Crystal record: La2AlGaO6 (P21/c)

La2AlGaO6 was modelled from LaGaO3 (Pnma) by replacing 50% of the Ga by Al in an ordered pattern.

We optimised the atoms and lattice with plane-wave PBEsol in our DFT code, keeping the symmetry. For comparison we relaxed it with the hybrid HSE06 (our DFT code) and the machine-learned potential MACE-MPA-0.

Computing times, on virtual CPUs of a shared AMD EPYC server
Method | k-points | One run
PBEsol (our DFT code) | 4×3×4 | 41 s on 1 CPU
mBEEF (VASP) | 4×3×4 | not given
r2SCAN (our DFT code) | 4×3×4 | 30 s on 1 CPU
HISS (our DFT code) | 3×2×3 | 90 s on 1 CPU
HSE06 (our DFT code) | 3×2×3 | 89 s on 1 CPU
MACE-MPA-0 | n/a | under 1 s on 1 CPU
One run is the wall time to compute the 20-atom cell from scratch, at fixed geometry with those k-points, plus any analysis of its bands, orbitals and charges, which differs between methods. Semilocal runs correct the energies, forces and stresses of HISS (our DFT code) and HSE06 (our DFT code) for a coarse k-mesh, and a single run's time leaves them out.

The HSE06 k-mesh is coarse, which can put its gap about 0.05 eV off.

The crystal is monoclinic (P21/c). Its primitive cell in extended XYZ format, in Å:
20
Lattice="5.404 0 0 0 7.6309 -0.0058 0 -0.004 5.4501" pbc="T T T"
O 5.397 5.684 5.099
O 0.007 1.943 0.345
O 2.709 1.87 2.377
O 2.695 5.756 3.067
O 1.353 0.256 4.04
O 4.051 7.371 1.404
O 1.393 7.371 1.365
O 4.01 0.256 4.08
O 4.055 3.553 4.132
O 1.349 4.073 1.312
O 4.095 4.073 1.352
O 1.309 3.554 4.093
Al 0 3.815 -0.003
Al 2.702 -0.002 2.725
Ga 2.702 3.813 2.722
Ga 0 0 0
La 0.016 5.722 2.699
La 5.388 1.905 2.745
La 2.686 1.905 5.427
La 2.718 5.722 0.018

At 0 K, PBEsol finds no imaginary vibration at the zone centre, though r2SCAN in our DFT code finds it unstable against strain. Its PBEsol energy of mixing from LaGaO3 and LaAlO3 in the Pnma structure is +5 meV/atom.

Property | Method and value
Band gap (eV) | PBEsol gives 3.89, HSE06 gives 5.41
Formation energy (eV/atom) | PBEsol gives −3.082, HSE06 gives −3.117, MACE-MPA-0 gives −3.150
Volume per atom (Å³) | PBEsol gives 11.24, HSE06 gives 11.28, MACE-MPA-0 gives 11.67
Mean static permittivity | PBEsol gives 27.1

In PBEsol the gap is indirect; the valence edge is mainly O p; the conduction edge is mainly La d.